Relaxed structures: FeCuO

Sheets with different numbers of (001) layers were taken from layered FeCuO, stacked as in the bulk. Indices refer to the conventional cell of the ordered crystal (P4/nmm). Each sheet stands free in vacuum, and its atoms and in-plane lattice relaxed.

FeCuO (P4/nmm), spin-polarized, not the ground state, relaxed in rVV10 (our DFT code):
{"group": "P4/nmm", "origin": 2, "cell": {"a": 2.823, "c": 8.256}, "sites": [["Cu", "2c", 0.25, 0.25, 0.9094], ["Fe", "2c", 0.25, 0.25, 0.3243], ["O", "2c", 0.25, 0.25, 0.6267]]}

FeCuO (P4/nmm), spin-polarized, not the ground state, relaxed in LDA (SIESTA):
{"group": "P4/nmm", "origin": 2, "cell": {"a": 2.746, "c": 7.744}, "sites": [["Cu", "2c", 0.25, 0.25, 0.9081], ["Fe", "2c", 0.25, 0.25, 0.3243], ["O", "2c", 0.25, 0.25, 0.6198]]}

A sheet of FeCuO (P4/nmm), 1 layer, spin-polarized, not the ground state, unstable to distortion according to a learned potential, relaxed in rVV10 (our DFT code):
6
Lattice="2.7563 0 0 0 2.7563 0 0 0 19.2156" pbc="T T F"
O 1.378 1.378 6.397
Fe 0 0 6.835
Cu 1.378 1.378 8.822
Cu 0 0 10.394
Fe 1.378 1.378 12.38
O 0 0 12.818

A sheet of FeCuO (P4/nmm), 1 layer, spin-polarized, not the ground state, unstable to distortion according to a learned potential, relaxed in r2SCAN+rVV10 (VASP):
6
Lattice="2.8167 0 0 0 2.8167 0 0 0 19.2156" pbc="T T F"
O 1.408 1.408 6.728
Fe 0 0 7.118
Cu 1.408 1.408 8.925
Cu 0 0 10.291
Fe 1.408 1.408 12.097
O 0 0 12.487

A sheet of FeCuO (P4/nmm), 1 layer, spin-polarized, not the ground state, unstable to distortion according to a learned potential, relaxed in LDA (SIESTA) (doubtful):
6
Lattice="2.5458 0 0 0 2.5458 0 0 0 19.2156" pbc="T T F"
O 1.273 1.273 6.219
Fe 0 0 6.829
Cu 1.273 1.273 8.77
Cu 0 0 10.446
Fe 1.273 1.273 12.386
O 0 0 12.997

A sheet of FeCuO (P4/nmm), 2 layers, spin-polarized, not the ground state, relaxed in rVV10 (our DFT code):
12
Lattice="2.7746 0 0 0 2.7746 0 0 0 27.5324" pbc="T T F"
O 1.387 1.387 6.358
Fe 0 0 6.758
Cu 1.387 1.387 8.749
Cu 0 0 10.302
Fe 1.387 1.387 12.25
O 0 0 12.718
O 1.387 1.387 14.815
Fe 0 0 15.283
Cu 1.387 1.387 17.231
Cu 0 0 18.783
Fe 1.387 1.387 20.774
O 0 0 21.174

A sheet of FeCuO (P4/nmm), 2 layers, spin-polarized, not the ground state, relaxed in LDA (SIESTA):
12
Lattice="2.681 0 0 0 2.681 0 0 0 27.5324" pbc="T T F"
O 1.34 1.34 6.691
Fe 0 0 7.135
Cu 1.34 1.34 8.992
Cu 0 0 10.489
Fe 1.34 1.34 12.338
O 0 0 12.826
O 1.34 1.34 14.706
Fe 0 0 15.194
Cu 1.34 1.34 17.043
Cu 0 0 18.54
Fe 1.34 1.34 20.397
O 0 0 20.842
